Relaxed structures from a DFT study of interstitial Cu in ZnTe (F-43m)

They can include metastable forms and reference structures, such as a clean host or a free molecule. Learned potentials proposed many of the starting structures, and made any amorphous part.

A periodic cell (CuTe64Zn64, charge -1), relaxed in r2SCAN+rVV10:
129
Lattice="-12.1628 0 12.1628 0 12.1628 12.1628 -12.1628 12.1628 0" pbc="T T T"
Zn -3.058 6.084 3.043
Zn -12.161 9.117 3.042
Zn -6.089 9.117 3.052
Te -4.569 4.553 4.564
Te -7.612 7.596 4.563
Te -10.644 10.64 4.561
Te -13.687 13.684 4.561
Zn -3.053 3.04 6.079
Zn -6.089 6.08 6.074
Zn -9.128 9.113 6.077
Zn -12.176 12.157 6.085
Zn -9.124 15.207 6.082
Te -7.607 4.556 7.597
Te -10.64 7.594 7.593
Te -4.564 7.599 7.598
Te -13.689 10.635 7.601
Te -7.607 10.64 7.598
Te -16.729 13.684 7.598
Te -10.646 13.679 7.599
Te -13.683 16.719 7.599
Zn -6.087 3.037 9.118
Zn -15.214 6.11 9.136
Zn -9.128 6.078 9.117
Zn -3.045 6.079 9.117
Zn -12.152 9.115 9.116
Zn -6.086 9.121 9.117
Zn -15.214 12.174 9.126
Zn -9.14 12.152 9.126
Zn -12.176 15.187 9.127
Zn -6.1 15.152 9.102
Zn -9.175 18.226 9.115
Zn -18.169 9.061 9.202
Te -10.641 4.553 10.636
Te -7.606 7.601 10.642
Te -10.653 10.644 10.646
Te -4.564 10.642 10.641
Te -19.77 13.684 10.638
Te -13.678 13.673 10.647
Te -7.625 13.668 10.642
Te -16.723 16.718 10.643
Te -10.661 16.696 10.645
Te -13.685 19.76 10.641
Te -13.635 7.638 10.666
Zn -16.632 7.67 10.736
Te -16.671 10.704 10.696
Zn -9.125 3.04 12.15
Zn -12.162 6.087 12.144
Zn -18.228 6.109 12.154
Zn -6.088 6.077 12.157
Cu -15.183 9.139 12.188
Zn -9.141 9.122 12.16
Zn -3.042 9.123 12.16
Zn -12.188 12.14 12.2
Zn -18.24 12.177 12.152
Zn -6.092 12.165 12.161
Zn -15.206 15.185 12.159
Zn -9.126 15.201 12.174
Zn -3.036 15.172 12.168
Zn -12.168 18.233 12.162
Zn -9.178 21.294 12.184
Te -13.69 4.563 13.676
Te -16.701 7.637 13.735
Te -10.652 7.603 13.684
Te -19.767 10.638 13.678
Te -13.706 10.613 13.664
Te -7.607 10.638 13.681
Te -22.806 13.684 13.68
Te -16.72 13.674 13.689
Te -10.642 13.677 13.686
Te -4.57 13.676 13.689
Te -19.768 16.719 13.683
Te -13.686 16.712 13.682
Te -7.598 16.724 13.678
Te -16.727 19.76 13.68
Te -10.661 19.75 13.697
Te -13.683 22.805 13.682
Zn -12.174 3.048 15.194
Zn -9.134 6.091 15.192
Zn -6.087 9.123 15.203
Zn -12.183 9.155 15.187
Zn -15.17 12.14 15.181
Zn -21.284 12.156 15.194
Zn -9.129 12.16 15.209
Zn -3.048 12.168 15.201
Zn -18.239 15.19 15.191
Zn -12.163 15.193 15.205
Zn -6.094 15.202 15.208
Zn -15.206 18.236 15.2
Zn -9.122 18.233 15.202
Te -13.684 7.603 16.715
Te -16.722 10.644 16.715
Te -10.636 10.631 16.73
Te -19.767 13.68 16.72
Te -13.681 13.677 16.725
Te -7.6 13.668 16.731
Te -22.809 16.724 16.72
Te -16.72 16.697 16.707
Te -10.642 16.714 16.723
Te -13.666 19.749 16.706
Te -19.779 19.766 16.715
Te -16.729 22.814 16.715
Zn -12.177 6.089 18.232
Zn -15.208 9.121 18.229
Zn -18.244 12.151 18.226
Zn -12.156 12.161 18.237
Zn -15.192 15.2 18.241
Zn -9.125 15.193 18.242
Zn -18.251 18.224 18.192
Zn -12.163 18.23 18.245
Zn -15.182 21.291 18.187
Zn -21.267 21.299 18.261
Zn -18.254 24.308 18.265
Te -16.708 19.749 19.634
Te -16.724 13.665 19.742
Te -22.816 19.766 19.749
Te -13.685 10.639 19.76
Te -10.636 13.669 19.768
Te -19.766 16.724 19.765
Te -13.687 16.724 19.769
Te -19.725 22.763 19.803
Zn -12.164 9.123 21.281
Zn -15.205 12.163 21.278
Zn -12.158 15.203 21.273
Zn -21.262 24.308 21.273
Te -13.677 13.676 22.798
Te -16.734 16.617 22.794
Te -19.895 19.748 22.824
Te -22.814 22.815 22.799
Zn -12.165 12.168 24.318

A periodic cell (CuTe64Zn64, atomic moments summing to 0.6 μB), relaxed in r2SCAN+rVV10:
129
Lattice="-12.1628 0 12.1628 0 12.1628 12.1628 -12.1628 12.1628 0" pbc="T T T"
Zn -3.021 3.02 0.019
Zn -9.143 9.14 0.019
Zn -12.16 12.166 0.004
Zn -6.109 6.06 0.073
Zn -3.038 0.004 3.042
Zn -9.128 6.08 3.049
Zn -12.158 9.125 3.042
Zn -9.122 12.166 3.044
Zn -12.161 15.206 3.044
Zn -6.083 3.033 3.054
Zn -3.036 6.07 3.054
Zn -6.099 9.131 3.058
Te -4.565 4.555 4.565
Te -7.608 7.596 4.566
Te -10.641 10.642 4.564
Te -13.682 13.683 4.562
Zn -6.083 0.004 6.082
Zn -3.042 3.042 6.082
Zn -12.15 6.082 6.074
Zn -6.083 6.082 6.084
Zn -0.002 6.084 6.081
Zn -15.183 9.139 6.058
Zn -9.123 9.124 6.083
Zn -3.044 9.121 6.079
Zn -12.158 12.171 6.082
Zn -9.123 15.206 6.082
Te -7.602 4.556 7.601
Te -10.641 7.597 7.601
Te -4.562 7.598 7.602
Te -13.682 10.646 7.598
Te -7.602 10.641 7.602
Te -16.725 13.682 7.6
Te -10.639 13.684 7.604
Te -13.684 16.721 7.602
Zn -9.118 0.003 9.121
Zn -12.146 3.03 9.12
Zn -6.083 3.042 9.122
Zn -15.124 6.064 9.095
Zn -9.12 6.081 9.12
Zn -3.043 6.082 9.122
Zn -12.149 9.135 9.111
Zn -6.082 9.122 9.121
Zn -0.004 9.125 9.123
Zn -18.245 9.173 9.123
Zn -15.201 12.174 9.115
Zn -9.122 12.164 9.125
Zn -3.038 12.158 9.122
Zn -12.162 15.207 9.122
Zn -6.094 15.189 9.111
Zn -9.141 18.232 9.111
Te -10.639 4.555 10.639
Te -7.602 7.599 10.642
Te -10.642 10.644 10.642
Te -4.561 10.639 10.643
Te -19.767 13.684 10.642
Te -13.679 13.685 10.638
Te -7.601 13.681 10.649
Te -16.725 16.721 10.643
Te -10.645 16.722 10.649
Te -13.684 19.761 10.643
Te -13.645 7.616 10.661
Te -16.702 10.673 10.668
Zn -16.611 7.666 10.765
Zn -9.121 3.043 12.162
Zn -12.149 6.07 12.168
Zn -6.082 6.083 12.161
Cu -15.214 9.125 12.165
Zn -9.126 9.123 12.161
Zn -3.04 9.123 12.162
Zn -12.203 12.133 12.179
Zn -18.254 12.178 12.167
Zn -6.081 12.161 12.165
Zn -15.206 15.2 12.161
Zn -9.147 15.182 12.162
Zn -12.166 18.246 12.165
Te -13.728 10.594 13.643
Te -13.683 4.559 13.685
Te -16.711 7.615 13.725
Te -10.639 7.598 13.684
Te -19.766 10.643 13.684
Te -7.603 10.64 13.683
Te -22.803 13.684 13.685
Te -16.728 13.685 13.686
Te -10.661 13.661 13.679
Te -4.566 13.68 13.689
Te -19.764 16.721 13.683
Te -13.683 16.718 13.682
Te -7.628 16.689 13.694
Te -16.723 19.762 13.684
Te -10.643 19.758 13.689
Te -13.681 22.803 13.685
Zn -9.122 6.084 15.201
Zn -12.193 9.137 15.171
Zn -6.081 9.125 15.201
Zn -15.192 12.132 15.169
Zn -9.135 12.155 15.201
Zn -18.242 15.205 15.204
Zn -12.168 15.192 15.2
Zn -15.201 18.244 15.2
Te -13.68 7.598 16.727
Te -16.728 10.642 16.726
Te -10.654 10.626 16.711
Te -19.765 13.684 16.726
Te -13.689 13.661 16.707
Te -7.609 13.67 16.722
Te -22.804 16.723 16.725
Te -16.718 16.721 16.723
Te -10.644 16.711 16.719
Te -19.763 19.766 16.722
Te -13.676 19.758 16.721
Te -16.727 22.808 16.723
Zn -9.134 9.121 18.23
Zn -18.243 12.165 18.245
Zn -12.165 12.154 18.23
Zn -15.202 15.185 18.223
Zn -9.123 15.199 18.245
Zn -18.25 18.236 18.227
Te -13.667 16.692 19.741
Te -16.71 19.762 19.733
Te -13.683 10.638 19.762
Te -16.717 13.681 19.766
Te -10.641 13.665 19.757
Te -19.762 16.725 19.764
Te -22.807 19.768 19.765
Te -19.776 22.796 19.751
Te -13.676 13.679 22.799
Te -16.715 16.691 22.81
Te -19.8 19.759 22.816
Te -22.806 22.808 22.801

A periodic cell (CuTe64Zn64, charge +1), relaxed in r2SCAN+rVV10:
129
Lattice="-12.1628 0 12.1628 0 12.1628 12.1628 -12.1628 12.1628 0" pbc="T T T"
Zn -9.127 9.126 0.006
Zn -12.164 12.162 0.007
Zn -6.071 3.054 3.037
Zn -9.13 6.092 3.041
Zn -3.042 6.082 3.042
Zn -12.166 9.123 3.048
Zn -6.093 9.123 3.046
Zn -15.199 12.16 3.042
Zn -9.126 12.161 3.042
Zn -12.166 15.195 3.045
Te -4.561 4.564 4.566
Te -7.61 7.597 4.568
Te -10.646 10.639 4.564
Te -13.688 13.676 4.569
Zn -9.132 3.041 6.1
Zn -3.042 3.043 6.082
Zn -6.085 6.085 6.086
Zn 0 6.085 6.084
Zn -9.13 9.126 6.078
Zn -3.041 9.126 6.084
Zn -18.25 12.16 6.102
Zn -12.163 12.157 6.078
Zn -9.123 15.203 6.078
Te -7.605 4.56 7.606
Te -10.643 7.594 7.606
Te -4.559 7.6 7.603
Te -13.69 10.642 7.606
Te -7.6 10.636 7.598
Te -16.726 13.684 7.606
Te -10.649 13.685 7.598
Te -13.685 16.725 7.603
Zn -12.167 3.037 9.131
Zn -6.089 3.039 9.131
Zn -9.131 6.068 9.129
Zn -3.042 6.084 9.126
Zn -12.275 9.014 9.081
Zn -18.25 9.121 9.131
Zn -6.072 9.131 9.115
Zn -21.289 12.163 9.134
Zn -15.221 12.157 9.127
Zn -9.101 12.185 9.082
Zn -3.035 12.164 9.128
Zn -12.156 15.216 9.115
Zn -6.091 15.198 9.132
Zn -12.168 21.286 9.136
Te -10.644 4.554 10.648
Te -7.584 7.587 10.632
Te -16.73 10.642 10.648
Te -10.664 10.617 10.57
Te -4.555 10.636 10.645
Te -19.768 13.68 10.648
Te -13.695 13.697 10.63
Te -16.725 16.722 10.648
Te -10.649 16.731 10.644
Te -13.719 7.565 10.677
Te -7.614 13.669 10.661
Te -13.689 19.759 10.654
Zn -9.102 9.048 12.149
Zn -6.038 12.183 12.148
Zn -9.101 15.251 12.145
Zn -15.197 3.04 12.165
Zn -18.249 6.094 12.165
Zn -12.162 6.058 12.172
Zn -15.229 9.125 12.172
Zn -18.257 12.161 12.17
Zn -12.235 12.184 12.151
Zn -21.289 15.196 12.167
Zn -15.219 15.202 12.175
Zn -18.246 18.228 12.177
Zn -12.161 18.254 12.175
Zn -15.198 21.289 12.173
Cu -9.816 11.485 12.852
Te -13.686 4.554 13.692
Te -16.732 7.598 13.693
Te -10.646 7.596 13.689
Te -19.77 10.639 13.689
Te -13.688 10.638 13.687
Te -7.528 10.618 13.713
Te -22.808 13.679 13.688
Te -16.732 13.68 13.687
Te -4.555 13.686 13.692
Te -10.668 13.766 13.713
Te -19.768 16.716 13.688
Te -13.691 16.724 13.686
Te -7.599 16.732 13.693
Te -16.723 19.756 13.688
Te -10.646 19.766 13.69
Te -13.684 22.802 13.691
Zn -12.166 9.121 15.211
Zn -15.228 12.157 15.202
Zn -18.25 15.2 15.211
Zn -21.293 18.223 15.204
Zn -15.212 18.237 15.226
Zn -9.11 12.19 15.278
Zn -12.285 15.261 15.33
Zn -18.196 21.177 15.321
Te -13.684 7.601 16.726
Te -16.731 10.637 16.73
Te -10.644 10.641 16.731
Te -19.77 13.679 16.726
Te -7.587 13.699 16.74
Te -22.812 16.717 16.729
Te -16.734 16.714 16.737
Te -10.643 16.727 16.737
Te -13.686 19.763 16.73
Te -16.724 22.807 16.737
Te -13.721 13.649 16.765
Te -19.796 19.73 16.763
Zn -18.249 12.165 18.238
Zn -12.16 12.157 18.271
Zn -15.234 15.201 18.276
Zn -18.251 18.219 18.274
Zn -12.184 18.241 18.259
Zn -21.293 21.291 18.271
Zn -15.212 21.269 18.258
Te -13.687 10.637 19.775
Te -16.741 13.668 19.783
Te -10.644 13.681 19.774
Te -19.779 16.708 19.783
Te -13.693 16.713 19.778
Te -22.812 19.762 19.775
Te -16.735 19.755 19.777
Te -19.767 22.804 19.774
Zn -15.233 18.219 21.292
Zn -21.287 18.254 21.29
Te -13.683 13.679 22.812
Te -16.74 16.708 22.822
Te -19.77 19.766 22.812
Te -22.808 22.804 22.812

A periodic cell (CuTe27Zn27, charge +1), relaxed in r2SCAN+rVV10:
55
Lattice="9.1221 0 -9.1221 0 9.1221 -9.1221 9.1221 9.1221 0" pbc="T T T"
Te 10.61 10.637 -16.727
Te 13.675 13.662 -16.734
Te 16.71 16.718 -16.73
Zn 12.166 15.173 -15.208
Zn 15.186 18.205 -15.195
Te 10.664 7.552 -13.73
Te 13.675 10.628 -13.7
Te 10.621 13.674 -13.686
Te 16.708 13.662 -13.706
Te 13.658 16.705 -13.683
Te 7.605 10.603 -13.623
Zn 12.172 12.164 -12.194
Zn 15.185 15.171 -12.193
Zn 9.223 9.018 -12.125
Zn 6.064 12.151 -12.107
Te 10.674 4.511 -10.7
Te 7.574 7.581 -10.676
Te 13.711 7.552 -10.691
Te 10.638 10.651 -10.662
Te 4.539 10.612 -10.635
Te 16.711 10.639 -10.638
Te 7.601 13.677 -10.642
Te 13.665 13.672 -10.645
Te 10.623 16.717 -10.644
Zn 9.248 6.153 -9.275
Zn 12.096 9.003 -9.257
Zn 6.081 9.118 -9.122
Zn 18.23 9.122 -9.128
Zn 3.035 12.145 -9.111
Zn 9.106 12.161 -9.117
Zn 15.202 12.179 -9.143
Zn 6.081 15.184 -9.111
Zn 12.144 15.206 -9.136
Te 7.637 4.646 -7.646
Te 4.54 7.599 -7.625
Te 10.645 7.582 -7.598
Te 7.593 10.627 -7.617
Te 13.611 10.572 -7.647
Te 10.632 13.674 -7.621
Cu 6.348 2.766 -6.417
Zn 9.11 3.047 -6.087
Zn 6.083 6.142 -6.097
Zn 3.037 9.133 -6.103
Zn 9.107 9.129 -6.097
Zn 6.071 12.149 -6.097
Zn 12.114 12.141 -6.099
Zn 9.096 15.185 -6.106
Te 4.606 4.501 -4.626
Te 7.609 7.606 -4.561
Te 10.623 10.619 -4.562
Zn 3.064 6.053 -3.085
Zn 6.085 9.14 -3.06
Zn 9.09 12.151 -3.064
Zn 9.114 6.083 -3.038
Zn 12.143 9.114 -3.04

A periodic cell (CuTe27Zn27, charge +1), relaxed in HSE06:
55
Lattice="9.1221 0 -9.1221 0 9.1221 -9.1221 9.1221 9.1221 0" pbc="T T T"
Te 10.667 10.609 -16.75
Te 13.676 13.678 -16.718
Te 16.748 16.684 -16.749
Zn 12.166 9.116 -15.189
Zn 15.202 12.166 -15.2
Te 10.645 7.59 -13.682
Te 7.606 10.635 -13.676
Te 13.678 10.644 -13.677
Te 10.571 13.66 -13.709
Te 16.715 13.68 -13.676
Te 13.702 16.786 -13.703
Cu 12.9 14.461 -12.895
Zn 9.137 9.116 -12.173
Zn 6.163 6.122 -12.131
Zn 12.135 12.089 -12.126
Te 16.749 10.61 -10.668
Te 10.658 16.707 -10.655
Te 10.644 4.554 -10.645
Te 7.619 7.629 -10.613
Te 13.682 7.589 -10.646
Te 4.568 10.646 -10.641
Te 10.617 10.627 -10.615
Te 7.597 13.674 -10.642
Te 13.711 13.661 -10.566
Zn 6.179 2.95 -9.081
Zn 3.023 6.109 -9.079
Zn 9.135 6.074 -9.133
Zn 6.073 9.143 -9.105
Zn 12.176 9.115 -9.134
Zn 9.111 12.181 -9.106
Zn 9.136 18.228 -9.135
Te 7.604 4.568 -7.602
Te 4.568 7.604 -7.591
Te 10.615 7.627 -7.619
Te 7.598 10.648 -7.595
Te 13.677 10.633 -7.605
Te 10.643 13.675 -7.593
Zn 6.182 0.041 -6.178
Zn 9.086 2.952 -6.174
Zn 12.135 6.12 -6.163
Zn 3.047 3.053 -6.072
Zn 0.009 6.076 -6.067
Zn 6.073 6.085 -6.067
Zn 9.11 9.141 -6.07
Te 4.562 4.557 -4.56
Te 7.595 7.602 -4.565
Te 10.642 10.646 -4.568
Zn 3.021 0.042 -3.018
Zn 0.01 3.051 -3.044
Zn 6.076 3.054 -3.042
Zn 3.041 6.08 -3.04
Zn 9.087 6.107 -3.019
Zn 6.071 9.114 -3.042
Zn 3.044 3.05 -0.009
Zn 6.07 6.074 -0.009

A periodic cell (CuTe27Zn27, net moment 1 μB), relaxed in HSE06:
55
Lattice="9.1221 0 -9.1221 0 9.1221 -9.1221 9.1221 9.1221 0" pbc="T T T"
Zn 9.182 9.182 -18.229
Zn 12.208 12.215 -18.205
Zn 15.24 15.244 -18.222
Te 10.684 10.687 -16.693
Te 13.726 13.73 -16.687
Te 16.783 16.763 -16.71
Zn 12.211 9.177 -15.178
Zn 9.16 12.211 -15.176
Zn 15.236 12.199 -15.175
Zn 12.187 15.247 -15.177
Te 10.679 13.721 -13.654
Te 10.707 7.652 -13.642
Te 7.661 10.702 -13.627
Te 13.72 10.686 -13.646
Te 16.776 13.709 -13.644
Te 13.703 16.765 -13.636
Zn 7.752 7.703 -13.534
Zn 9.182 3.071 -12.115
Zn 12.208 6.118 -12.13
Zn 3.065 9.183 -12.112
Cu 9.158 9.171 -12.119
Zn 15.239 9.165 -12.132
Zn 6.115 12.213 -12.129
Zn 12.155 12.173 -12.116
Zn 9.155 15.244 -12.133
Zn 6.078 6.089 -12.048
Te 10.685 4.6 -10.606
Te 7.641 7.65 -10.58
Te 13.72 7.641 -10.61
Te 10.638 10.641 -10.649
Te 4.599 10.685 -10.605
Te 16.761 10.68 -10.612
Te 7.639 13.718 -10.608
Te 13.68 13.677 -10.592
Te 10.68 16.758 -10.616
Zn 6.122 3.08 -9.082
Zn 3.082 6.133 -9.088
Zn 9.16 6.115 -9.086
Zn 6.106 9.174 -9.073
Zn 12.166 9.183 -9.127
Zn 9.174 12.171 -9.129
Te 7.637 4.594 -7.57
Te 4.598 7.637 -7.564
Te 10.679 7.642 -7.576
Te 7.641 10.686 -7.569
Te 13.698 10.675 -7.597
Te 10.705 13.675 -7.61
Zn 6.111 0.107 -6.064
Zn 0.133 6.091 -6.092
Zn 9.158 9.165 -6.052
Zn 3.096 3.079 -6.049
Zn 6.125 6.126 -6.046
Te 4.602 4.598 -4.532
Te 7.64 7.64 -4.529
Te 10.682 10.679 -4.536

A periodic cell (CuTe27Zn27, charge -1), relaxed in HSE06:
55
Lattice="9.1221 0 -9.1221 0 9.1221 -9.1221 9.1221 9.1221 0" pbc="T T T"
Zn 12.203 12.224 -18.213
Te 16.804 16.76 -16.802
Te 10.68 10.687 -16.703
Te 13.724 13.737 -16.688
Zn 9.178 6.131 -15.177
Zn 12.212 9.164 -15.183
Zn 9.151 12.214 -15.167
Zn 15.23 12.178 -15.183
Zn 6.193 9.118 -15.102
Te 10.723 7.666 -13.652
Te 16.76 13.644 -13.654
Zn 7.721 7.69 -13.569
Te 7.687 10.738 -13.603
Te 13.707 10.684 -13.65
Te 10.683 13.707 -13.649
Te 13.617 16.758 -13.609
Zn 12.198 6.136 -12.152
Zn 9.167 3.062 -12.125
Zn 6.118 6.127 -12.109
Cu 9.181 9.172 -12.106
Zn 15.229 9.168 -12.131
Zn 6.124 12.215 -12.142
Zn 12.175 12.186 -12.088
Zn 9.153 15.23 -12.136
Te 10.674 4.607 -10.618
Te 13.704 7.647 -10.609
Te 7.639 7.664 -10.564
Te 4.59 10.685 -10.612
Te 10.661 10.651 -10.63
Te 16.746 10.691 -10.613
Te 7.642 13.706 -10.607
Te 13.712 13.7 -10.593
Te 10.675 16.744 -10.617
Zn 6.1 3.074 -9.06
Zn 3.083 6.113 -9.085
Zn 9.141 6.133 -9.091
Zn 15.243 6.127 -9.123
Zn 6.108 9.164 -9.079
Zn 12.197 9.22 -9.092
Zn 9.204 12.187 -9.114
Te 7.639 4.595 -7.571
Te 4.601 7.633 -7.568
Te 10.683 7.646 -7.586
Te 7.642 10.685 -7.584
Te 10.698 13.701 -7.577
Te 13.759 10.638 -7.528
Zn 3.109 3.076 -6.066
Zn 9.16 9.168 -6.062
Zn 6.124 6.122 -6.048
Zn 12.169 6.127 -6.045
Te 4.6 4.599 -4.53
Te 7.64 7.642 -4.529
Te 10.678 10.688 -4.545
Zn 3.027 0.06 -2.988
Zn 0.061 0.063 -0.023

A periodic cell (CuTe27Zn27, net moment 1 μB), relaxed in HSE06:
55
Lattice="9.1221 0 -9.1221 0 9.1221 -9.1221 9.1221 9.1221 0" pbc="T T T"
Te 13.707 13.727 -16.802
Te 10.665 10.67 -16.736
Te 16.743 16.757 -16.737
Zn 12.161 9.145 -15.207
Zn 12.249 15.192 -15.174
Zn 15.102 12.312 -15.096
Te 10.648 7.633 -13.674
Te 7.621 10.668 -13.678
Te 16.818 13.717 -13.71
Te 13.698 16.829 -13.709
Te 13.642 10.648 -13.635
Te 10.627 13.673 -13.641
Cu 13.37 13.61 -13.374
Zn 15.153 15.162 -12.275
Zn 12.164 6.108 -12.16
Zn 9.059 9.085 -12.155
Zn 15.216 9.14 -12.152
Zn 12.013 12.02 -12.002
Te 7.532 7.556 -10.663
Te 16.739 10.671 -10.66
Te 10.657 16.759 -10.65
Te 10.642 4.591 -10.637
Te 13.677 7.632 -10.645
Te 4.581 10.656 -10.637
Te 7.617 13.696 -10.647
Te 13.635 13.665 -10.612
Te 10.519 10.552 -10.526
Zn 9.135 0.044 -9.129
Zn 6.102 3.052 -9.125
Zn 3.022 6.122 -9.108
Zn 9.113 6.122 -9.126
Zn 6.104 9.141 -9.111
Zn 12.154 9.09 -9.064
Zn 9.045 12.175 -9.043
Te 7.605 4.576 -7.601
Te 4.56 7.619 -7.595
Te 10.637 7.572 -7.551
Te 13.675 10.664 -7.62
Te 10.648 13.691 -7.615
Te 7.522 10.677 -7.528
Zn 6.116 0.077 -6.114
Zn 3.043 3.065 -6.081
Zn 9.135 3.055 -6.099
Zn 0.055 6.134 -6.112
Zn 6.077 6.1 -6.074
Zn 9.104 9.15 -6.097
Te 4.558 4.576 -4.557
Te 7.598 7.614 -4.557
Te 10.642 10.651 -4.579
Zn 3.048 0.061 -3.042
Zn 0.038 3.067 -3.049
Zn 6.086 3.069 -3.04
Zn 9.121 6.126 -3.017
Zn 3.056 3.071 -0.027
Zn 6.118 6.135 -0.044

A periodic cell (CuTe27Zn27, charge -3), relaxed in HSE06:
55
Lattice="9.1221 0 -9.1221 0 9.1221 -9.1221 9.1221 9.1221 0" pbc="T T T"
Zn 9.314 9.33 -18.021
Te 13.92 13.772 -16.885
Te 16.783 16.849 -16.679
Te 10.821 10.905 -16.509
Zn 9.13 6.129 -15.177
Zn 6.056 9.137 -15.134
Zn 12.203 9.115 -15.143
Zn 12.255 15.019 -15.059
Cu 12.805 12.715 -14.579
Te 16.811 13.674 -13.718
Te 10.615 7.66 -13.637
Te 13.773 10.519 -13.602
Te 7.599 10.658 -13.63
Te 13.713 16.77 -13.622
Te 10.434 13.81 -13.41
Zn 14.18 14.12 -13.153
Zn 3.066 9.127 -12.159
Zn 12.157 12.208 -12.154
Zn 9.169 3.14 -12.133
Zn 12.167 6.176 -12.125
Zn 6.081 12.189 -12.128
Zn 9.013 9.075 -12.017
Zn 15.351 9.2 -11.988
Te 7.427 7.415 -10.807
Te 10.668 4.659 -10.583
Te 13.693 7.709 -10.604
Te 4.578 10.647 -10.621
Te 10.62 10.617 -10.613
Te 7.59 13.709 -10.593
Te 10.637 16.84 -10.559
Te 16.828 10.775 -10.508
Te 13.624 13.673 -10.521
Zn 6.194 9.058 -9.223
Zn 12.274 3.164 -9.117
Zn 3.026 6.128 -9.098
Zn 9.077 6.291 -9.14
Zn 9.148 12.184 -9.094
Zn 6.084 3.136 -9.043
Zn 12.124 9.164 -9.021
Te 7.633 4.662 -7.55
Te 4.579 7.656 -7.616
Te 7.643 10.589 -7.635
Te 10.65 13.732 -7.565
Te 10.723 7.539 -7.505
Te 13.701 10.684 -7.543
Zn 6.087 6.176 -6.054
Zn 9.208 9.148 -6.09
Zn 6.14 12.163 -6.1
Zn 3.052 3.101 -6.039
Zn 9.102 3.182 -5.93
Te 4.575 4.629 -4.519
Te 7.599 7.716 -4.531
Te 10.669 10.684 -4.514
Zn 8.975 6.246 -2.873
Zn 6.218 6.253 -0.063

A periodic cell (CuTe27Zn27, charge -2, net moment 1 μB), relaxed in HSE06:
55
Lattice="9.1221 0 -9.1221 0 9.1221 -9.1221 9.1221 9.1221 0" pbc="T T T"
Zn 9.177 9.233 -18.162
Te 13.802 13.734 -16.835
Te 16.755 16.8 -16.694
Te 10.69 10.762 -16.646
Zn 9.158 6.131 -15.191
Zn 12.15 9.123 -15.194
Zn 12.378 15.164 -14.962
Cu 13.033 12.92 -14.335
Te 13.697 10.553 -13.656
Te 16.829 13.688 -13.725
Te 10.63 7.65 -13.642
Te 7.637 10.678 -13.628
Te 13.76 16.933 -13.576
Te 10.511 13.743 -13.537
Zn 14.325 14.369 -13.006
Zn 9.167 3.136 -12.136
Zn 12.17 6.152 -12.126
Zn 15.286 9.197 -12.058
Zn 6.083 12.183 -12.127
Zn 12.125 12.186 -12.066
Zn 9.024 9.061 -12.036
Te 7.459 7.434 -10.764
Te 10.655 4.646 -10.586
Te 13.695 7.687 -10.615
Te 10.609 10.591 -10.591
Te 4.581 10.67 -10.583
Te 16.77 10.757 -10.57
Te 7.601 13.702 -10.603
Te 10.629 16.793 -10.591
Te 13.615 13.682 -10.505
Zn 6.178 9.056 -9.201
Zn 12.203 3.123 -9.11
Zn 3.016 6.13 -9.069
Zn 9.102 6.279 -9.118
Zn 9.134 12.171 -9.092
Zn 6.085 3.131 -9.047
Zn 12.137 9.134 -9.023
Te 7.633 4.647 -7.565
Te 4.572 7.646 -7.598
Te 7.639 10.582 -7.623
Te 13.694 10.686 -7.563
Te 10.648 13.705 -7.569
Te 10.74 7.535 -7.478
Zn 6.087 6.151 -6.055
Zn 9.196 9.13 -6.078
Zn 6.179 12.181 -6.114
Zn 6.114 0.088 -6.05
Zn 3.059 3.091 -6.037
Zn 9.109 3.132 -6.007
Te 4.578 4.614 -4.517
Te 7.597 7.685 -4.528
Te 10.651 10.689 -4.524
Zn 3.03 0.081 -2.982
Zn 9.025 6.17 -2.949
Zn 6.156 6.184 -0.048

A periodic cell (CuTe27Zn27, charge +1), relaxed in DD-RSH-CAM:
55
Lattice="9.1221 0 -9.1221 0 9.1221 -9.1221 9.1221 9.1221 0" pbc="T T T"
Te 10.669 10.609 -16.75
Te 13.673 13.681 -16.71
Te 16.748 16.682 -16.749
Zn 12.167 9.117 -15.188
Te 10.646 7.59 -13.684
Te 7.604 10.637 -13.674
Te 13.675 10.653 -13.674
Te 10.572 13.649 -13.72
Te 16.707 13.683 -13.673
Te 13.713 16.787 -13.713
Cu 12.9 14.462 -12.895
Zn 9.137 9.116 -12.176
Zn 6.171 6.133 -12.119
Zn 12.123 12.082 -12.114
Te 16.749 10.61 -10.671
Te 10.662 16.704 -10.659
Te 10.645 4.553 -10.646
Te 7.627 7.639 -10.603
Te 13.683 7.589 -10.647
Te 4.569 10.646 -10.642
Te 10.607 10.619 -10.605
Te 7.597 13.675 -10.643
Te 13.722 13.652 -10.567
Zn 6.18 2.949 -9.078
Zn 3.029 6.103 -9.082
Zn 9.135 6.071 -9.133
Zn 6.072 9.145 -9.103
Zn 12.178 9.114 -9.135
Zn 9.109 12.182 -9.104
Zn 9.137 18.226 -9.136
Te 7.602 4.571 -7.6
Te 4.569 7.604 -7.591
Te 10.605 7.637 -7.627
Te 7.599 10.648 -7.596
Te 13.675 10.635 -7.604
Te 10.644 13.675 -7.594
Zn 6.181 0.043 -6.178
Zn 9.084 2.95 -6.176
Zn 12.124 6.131 -6.17
Zn 3.047 3.053 -6.072
Zn 0.008 6.073 -6.066
Zn 6.072 6.085 -6.067
Zn 9.108 9.143 -6.068
Zn 6.082 12.163 -6.08
Te 4.562 4.558 -4.56
Te 7.596 7.602 -4.565
Te 10.643 10.647 -4.568
Zn 3.026 0.039 -3.024
Zn 0.009 3.051 -3.046
Zn 6.076 3.054 -3.043
Zn 3.041 6.079 -3.041
Zn 9.091 6.101 -3.025
Zn 6.069 9.115 -3.044
Zn 3.045 3.05 -0.009
Zn 6.069 6.072 -0.007
